Relaxed structures: KNa2VO4

Films of KNa2VO4 with (100) faces were cut to different thicknesses. Each has the bulk's composition, and bare surfaces. Indices refer to the conventional cell of the ordered crystal (I-42m). The in-plane lattice was held at the bulk's, and all atoms relaxed.

KNa2VO4 (I-42m), relaxed in r2SCAN+rVV10:
{"group": "I-42m", "cell": {"a": 5.725, "c": 7.142}, "sites": [["K", "2a", 0, 0, 0], ["Na", "4d", 0, 0.5, 0.25], ["O", "8i", 0.1747, 0.1747, 0.6361], ["V", "2b", 0, 0, 0.5]]}

The (100) surface of KNa2VO4 (I-42m), 5.7 Å film, relaxed in HSE06:
16
Lattice="5.7169 0 0 0 7.4628 0 0 0 17.868" pbc="T T F"
O 2.267 1.275 6.707
O 3.449 6.188 6.707
K 2.858 3.731 6.879
V 2.858 0 7.62
Na 0.373 1.502 7.992
Na 5.344 5.961 7.992
O 4.157 0.514 8.648
O 1.56 6.949 8.648
O 1.298 3.217 9.219
O 4.419 4.246 9.219
Na 3.231 2.23 9.875
Na 2.486 5.233 9.875
V 0 3.731 10.248
K 0 0 10.989
O 5.126 2.456 11.161
O 0.591 5.006 11.161

The (100) surface of KNa2VO4 (I-42m), 5.7 Å film, relaxed in PBEsol:
16
Lattice="5.7283 0 0 0 7.2891 0 0 0 17.868" pbc="T T F"
O 2.241 1.26 6.657
O 3.487 6.029 6.657
K 2.864 3.645 6.983
V 2.864 0 7.59
Na 0.363 1.487 7.935
Na 5.366 5.802 7.935
O 4.168 0.537 8.623
O 1.56 6.752 8.623
O 1.304 3.107 9.245
O 4.425 4.182 9.245
Na 3.227 2.158 9.933
Na 2.501 5.132 9.933
V 0 3.645 10.278
K 0 0 10.885
O 5.105 2.384 11.211
O 0.623 4.905 11.211

The (100) surface of KNa2VO4 (I-42m), 5.7 Å film, relaxed in r2SCAN:
16
Lattice="5.7393 0 0 0 7.2479 0 0 0 17.868" pbc="T T F"
O 2.215 1.241 6.631
O 3.524 6.007 6.631
K 2.87 3.624 6.987
V 2.87 0 7.562
Na 0.362 1.475 7.921
Na 5.378 5.773 7.921
O 4.163 0.566 8.595
O 1.576 6.681 8.595
O 1.293 3.057 9.273
O 4.446 4.19 9.273
Na 3.231 2.149 9.947
Na 2.508 5.099 9.947
V 0 3.624 10.306
K 0 0 10.881
O 5.085 2.383 11.237
O 0.655 4.865 11.237

The (100) surface of KNa2VO4 (I-42m), 5.7 Å film, relaxed in r2SCAN+rVV10:
16
Lattice="5.7253 0 0 0 7.1426 0 0 0 17.868" pbc="T T F"
O 2.184 1.223 6.601
O 3.541 5.919 6.601
K 2.863 3.571 7.059
V 2.863 0 7.536
Na 0.348 1.469 7.883
Na 5.377 5.674 7.883
O 4.144 0.593 8.568
O 1.581 6.55 8.568
O 1.281 2.978 9.3
O 4.444 4.164 9.3
Na 3.211 2.103 9.985
Na 2.514 5.04 9.985
V 0 3.571 10.332
K 0 0 10.809
O 5.047 2.348 11.267
O 0.679 4.795 11.267

The (100) surface of KNa2VO4 (I-42m), 8.6 Å film, relaxed in HSE06:
24
Lattice="5.7169 0 0 0 7.4628 0 0 0 20.7321" pbc="T T F"
O 2.171 1.244 6.569
O 3.546 6.219 6.569
K 2.858 3.731 7.407
V 2.858 0 7.467
Na 0.255 1.516 7.654
Na 5.462 5.947 7.654
O 4.072 0.684 8.492
O 1.645 6.778 8.492
O 1.01 2.771 9.379
O 4.707 4.692 9.379
K 0 0 10.366
Na 2.858 1.726 10.366
V 0 3.731 10.366
Na 2.858 5.737 10.366
O 4.707 2.771 11.353
O 1.01 4.692 11.353
O 1.645 0.684 12.24
O 4.072 6.778 12.24
Na 5.462 1.516 13.078
Na 0.255 5.947 13.078
V 2.858 0 13.266
K 2.858 3.731 13.326
O 3.546 1.244 14.163
O 2.171 6.219 14.163

The (100) surface of KNa2VO4 (I-42m), 8.6 Å film, relaxed in PBEsol:
24
Lattice="5.7283 0 0 0 7.2891 0 0 0 20.7321" pbc="T T F"
O 2.158 1.239 6.563
O 3.571 6.051 6.563
V 2.864 0 7.477
K 2.864 3.645 7.476
Na 0.236 1.503 7.623
Na 5.492 5.786 7.623
O 4.077 0.71 8.505
O 1.651 6.579 8.505
O 1.02 2.682 9.371
O 4.708 4.607 9.371
K 0 0 10.366
Na 2.864 1.678 10.366
V 0 3.645 10.366
Na 2.864 5.611 10.366
O 4.708 2.682 11.361
O 1.02 4.607 11.361
O 1.651 0.71 12.227
O 4.077 6.579 12.227
Na 5.492 1.503 13.11
Na 0.236 5.786 13.11
V 2.864 0 13.255
K 2.864 3.645 13.256
O 3.571 1.239 14.169
O 2.158 6.051 14.169

The (100) surface of KNa2VO4 (I-42m), 8.6 Å film, relaxed in r2SCAN:
24
Lattice="5.7393 0 0 0 7.2479 0 0 0 20.7321" pbc="T T F"
O 2.128 1.214 6.554
O 3.611 6.033 6.554
V 2.87 0 7.469
K 2.87 3.624 7.477
Na 0.217 1.506 7.612
Na 5.522 5.741 7.612
O 4.062 0.747 8.498
O 1.677 6.501 8.498
O 1.017 2.658 9.372
O 4.722 4.59 9.372
K 0 0 10.366
Na 2.87 1.675 10.366
V 0 3.624 10.366
Na 2.87 5.573 10.366
O 4.722 2.658 11.36
O 1.017 4.59 11.36
O 1.677 0.747 12.234
O 4.062 6.501 12.234
Na 5.522 1.506 13.121
Na 0.217 5.741 13.121
V 2.87 0 13.263
K 2.87 3.624 13.256
O 3.611 1.214 14.178
O 2.128 6.033 14.178

The (100) surface of KNa2VO4 (I-42m), 8.6 Å film, relaxed in r2SCAN+rVV10:
24
Lattice="5.7253 0 0 0 7.1426 0 0 0 20.7321" pbc="T T F"
O 2.096 1.193 6.56
O 3.629 5.949 6.56
V 2.863 0 7.479
K 2.863 3.571 7.518
Na 0.19 1.508 7.594
Na 5.535 5.634 7.594
O 4.035 0.779 8.507
O 1.69 6.364 8.507
O 1.015 2.607 9.371
O 4.71 4.535 9.371
K 0 0 10.366
Na 2.863 1.655 10.366
V 0 3.571 10.366
Na 2.863 5.488 10.366
O 4.71 2.607 11.361
O 1.015 4.535 11.361
O 1.69 0.779 12.225
O 4.035 6.364 12.225
Na 5.535 1.508 13.138
Na 0.19 5.634 13.138
K 2.863 3.571 13.214
V 2.863 0 13.253
O 3.629 1.193 14.172
O 2.096 5.949 14.172

The (100) surface of KNa2VO4 (I-42m), 11.5 Å film, relaxed in HSE06:
32
Lattice="5.7169 0 0 0 7.4628 0 0 0 23.5963" pbc="T T F"
O 2.251 1.275 6.666
O 3.466 6.188 6.666
K 2.858 3.731 7.238
V 2.858 0 7.567
Na 0.336 1.483 7.869
Na 5.381 5.98 7.869
O 4.14 0.551 8.6
O 1.577 6.912 8.6
O 1.176 2.988 9.362
O 4.541 4.475 9.362
Na 3 1.823 10.213
Na 2.717 5.64 10.213
V 0 3.731 10.355
K 0 0 10.759
O 4.926 2.592 11.342
O 0.791 4.871 11.342
O 2.068 1.139 12.255
O 3.649 6.323 12.255
K 2.858 3.731 12.837
V 2.858 0 13.242
Na 0.141 1.909 13.383
Na 5.576 5.554 13.383
O 4.034 0.743 14.235
O 1.683 6.719 14.235
O 1.281 3.181 14.996
O 4.436 4.282 14.996
Na 3.194 2.249 15.727
Na 2.523 5.214 15.727
V 0 3.731 16.03
K 0 0 16.359
O 5.109 2.456 16.931
O 0.608 5.006 16.931

The (100) surface of KNa2VO4 (I-42m), 11.5 Å film, relaxed in PBEsol:
32
Lattice="5.7283 0 0 0 7.2891 0 0 0 23.5963" pbc="T T F"
O 2.235 1.27 6.632
O 3.493 6.019 6.632
K 2.864 3.645 7.3
V 2.864 0 7.549
Na 0.33 1.471 7.832
Na 5.399 5.818 7.832
O 4.152 0.571 8.585
O 1.577 6.718 8.585
O 1.188 2.907 9.366
O 4.541 4.382 9.366
Na 3.016 1.79 10.212
Na 2.712 5.499 10.212
V 0 3.645 10.371
K 0 0 10.719
O 4.929 2.501 11.367
O 0.8 4.788 11.367
O 2.064 1.143 12.229
O 3.664 6.146 12.229
K 2.864 3.645 12.878
V 2.864 0 13.225
Na 0.152 1.854 13.384
Na 5.577 5.435 13.384
O 4.052 0.738 14.231
O 1.676 6.551 14.231
O 1.287 3.074 15.011
O 4.441 4.215 15.011
Na 3.194 2.174 15.764
Na 2.534 5.115 15.764
V 0 3.645 16.047
K 0 0 16.297
O 5.099 2.374 16.964
O 0.629 4.915 16.964

The (100) surface of KNa2VO4 (I-42m), 11.5 Å film, relaxed in r2SCAN:
32
Lattice="5.7393 0 0 0 7.2479 0 0 0 23.5963" pbc="T T F"
O 2.209 1.251 6.603
O 3.53 5.997 6.603
K 2.87 3.624 7.303
V 2.87 0 7.52
Na 0.323 1.461 7.806
Na 5.417 5.786 7.806
O 4.143 0.602 8.556
O 1.596 6.646 8.556
O 1.171 2.858 9.374
O 4.568 4.39 9.374
Na 3.015 1.777 10.22
Na 2.724 5.471 10.22
V 0 3.624 10.377
K 0 0 10.69
O 4.917 2.499 11.373
O 0.822 4.749 11.373
O 2.047 1.125 12.223
O 3.692 6.122 12.223
K 2.87 3.624 12.906
V 2.87 0 13.219
Na 0.146 1.847 13.376
Na 5.594 5.401 13.376
O 4.041 0.766 14.222
O 1.698 6.482 14.222
O 1.274 3.022 15.04
O 4.466 4.226 15.04
Na 3.192 2.162 15.791
Na 2.547 5.085 15.791
V 0 3.624 16.076
K 0 0 16.293
O 5.079 2.373 16.993
O 0.66 4.875 16.993

The (100) surface of KNa2VO4 (I-42m), 11.5 Å film, relaxed in r2SCAN+rVV10:
32
Lattice="5.7253 0 0 0 7.1426 0 0 0 23.5963" pbc="T T F"
O 2.182 1.236 6.591
O 3.543 5.907 6.591
K 2.863 3.571 7.355
V 2.863 0 7.511
Na 0.306 1.455 7.779
Na 5.419 5.687 7.779
O 4.124 0.627 8.547
O 1.602 6.515 8.547
O 1.158 2.789 9.385
O 4.567 4.354 9.385
Na 3.003 1.747 10.231
Na 2.722 5.395 10.231
V 0 3.571 10.388
K 0 0 10.659
O 4.885 2.461 11.385
O 0.84 4.681 11.385
O 2.023 1.11 12.212
O 3.702 6.033 12.212
K 2.863 3.571 12.937
V 2.863 0 13.208
Na 0.14 1.824 13.366
Na 5.585 5.319 13.366
O 4.021 0.783 14.211
O 1.704 6.36 14.211
O 1.261 2.944 15.05
O 4.464 4.199 15.05
Na 3.169 2.116 15.818
Na 2.556 5.027 15.818
V 0 3.571 16.085
K 0 0 16.242
O 5.045 2.335 17.005
O 0.68 4.807 17.005

The (100) surface of KNa2VO4 (I-42m), 14.3 Å film, relaxed in HSE06:
40
Lattice="5.7169 0 0 0 7.4628 0 0 0 26.4604" pbc="T T F"
O 2.23 1.267 6.617
O 3.487 6.196 6.617
K 2.858 3.731 7.293
V 2.858 0 7.52
Na 0.304 1.477 7.758
Na 5.413 5.986 7.758
O 4.119 0.593 8.551
O 1.598 6.87 8.551
O 1.09 2.871 9.343
O 4.627 4.592 9.343
Na 2.925 1.795 10.267
V 0 3.731 10.333
Na 2.792 5.667 10.267
K 0 0 10.598
O 4.799 2.686 11.321
O 0.917 4.777 11.321
O 1.883 0.987 12.24
O 3.834 6.476 12.24
V 2.858 0 13.23
Na 0 1.888 13.23
K 2.858 3.731 13.23
Na 0 5.575 13.23
O 3.834 0.987 14.221
O 1.883 6.476 14.221
O 0.917 2.686 15.139
O 4.799 4.777 15.139
K 0 0 15.862
V 0 3.731 16.128
Na 2.792 1.795 16.193
Na 2.925 5.667 16.193
O 4.627 2.871 17.118
O 1.09 4.592 17.118
O 1.598 0.593 17.91
O 4.119 6.87 17.91
Na 5.413 1.477 18.702
Na 0.304 5.986 18.702
V 2.858 0 18.94
K 2.858 3.731 19.167
O 3.487 1.267 19.843
O 2.23 6.196 19.843

The (100) surface of KNa2VO4 (I-42m), 14.3 Å film, relaxed in PBEsol:
40
Lattice="5.7283 0 0 0 7.2891 0 0 0 26.4604" pbc="T T F"
O 2.217 1.263 6.591
O 3.512 6.026 6.591
K 2.864 3.645 7.36
V 2.864 0 7.51
Na 0.293 1.464 7.716
Na 5.436 5.825 7.716
O 4.129 0.613 8.544
O 1.599 6.676 8.544
O 1.102 2.785 9.337
O 4.626 4.504 9.337
Na 2.933 1.749 10.269
V 0 3.645 10.336
Na 2.795 5.54 10.269
K 0 0 10.571
O 4.802 2.592 11.33
O 0.926 4.697 11.33
O 1.881 0.99 12.228
O 3.848 6.299 12.228
V 2.864 0 13.23
Na 0 1.834 13.23
K 2.864 3.645 13.23
Na 0 5.455 13.23
O 3.848 0.99 14.232
O 1.881 6.299 14.232
O 0.926 2.592 15.13
O 4.802 4.697 15.13
K 0 0 15.889
V 0 3.645 16.124
Na 2.795 1.749 16.192
Na 2.933 5.54 16.192
O 4.626 2.785 17.123
O 1.102 4.504 17.123
O 1.599 0.613 17.916
O 4.129 6.676 17.916
Na 5.436 1.464 18.744
Na 0.293 5.825 18.744
V 2.864 0 18.95
K 2.864 3.645 19.1
O 3.512 1.263 19.869
O 2.217 6.026 19.869

The (100) surface of KNa2VO4 (I-42m), 14.3 Å film, relaxed in r2SCAN:
40
Lattice="5.7393 0 0 0 7.2479 0 0 0 26.4604" pbc="T T F"
O 2.188 1.242 6.567
O 3.551 6.006 6.567
K 2.87 3.624 7.362
V 2.87 0 7.486
Na 0.28 1.461 7.693
Na 5.459 5.787 7.693
O 4.117 0.65 8.52
O 1.622 6.598 8.52
O 1.089 2.745 9.344
O 4.65 4.503 9.344
Na 2.936 1.74 10.272
V 0 3.624 10.34
Na 2.803 5.508 10.272
K 0 0 10.548
O 4.803 2.583 11.333
O 0.937 4.665 11.333
O 1.886 0.989 12.229
O 3.854 6.259 12.229
V 2.87 0 13.23
Na 0 1.822 13.23
K 2.87 3.624 13.23
Na 0 5.426 13.23
O 3.854 0.989 14.231
O 1.886 6.259 14.231
O 0.937 2.583 15.127
O 4.803 4.665 15.127
K 0 0 15.912
V 0 3.624 16.121
Na 2.803 1.74 16.189
Na 2.936 5.508 16.189
O 4.65 2.745 17.117
O 1.089 4.503 17.117
O 1.622 0.65 17.94
O 4.117 6.598 17.94
Na 5.459 1.461 18.767
Na 0.28 5.787 18.767
V 2.87 0 18.975
K 2.87 3.624 19.098
O 3.551 1.242 19.893
O 2.188 6.006 19.893

The (100) surface of KNa2VO4 (I-42m), 14.3 Å film, relaxed in r2SCAN+rVV10:
40
Lattice="5.7253 0 0 0 7.1426 0 0 0 26.4604" pbc="T T F"
O 2.157 1.224 6.569
O 3.568 5.918 6.569
K 2.863 3.571 7.421
V 2.863 0 7.491
Na 0.257 1.461 7.674
Na 5.468 5.682 7.674
O 4.093 0.681 8.524
O 1.632 6.461 8.524
O 1.079 2.681 9.357
O 4.647 4.462 9.357
Na 2.925 1.713 10.287
Na 2.801 5.43 10.287
V 0 3.571 10.353
K 0 0 10.533
O 4.778 2.542 11.347
O 0.947 4.6 11.347
O 1.878 0.985 12.228
O 3.848 6.158 12.228
V 2.863 0 13.23
Na 0 1.794 13.23
K 2.863 3.571 13.23
Na 0 5.349 13.23
O 3.848 0.985 14.233
O 1.878 6.158 14.233
O 0.947 2.542 15.114
O 4.778 4.6 15.114
K 0 0 15.927
V 0 3.571 16.107
Na 2.801 1.713 16.174
Na 2.925 5.43 16.174
O 4.647 2.681 17.104
O 1.079 4.462 17.104
O 1.632 0.681 17.936
O 4.093 6.461 17.936
Na 5.468 1.461 18.787
Na 0.257 5.682 18.787
V 2.863 0 18.969
K 2.863 3.571 19.039
O 3.568 1.224 19.892
O 2.157 5.918 19.892
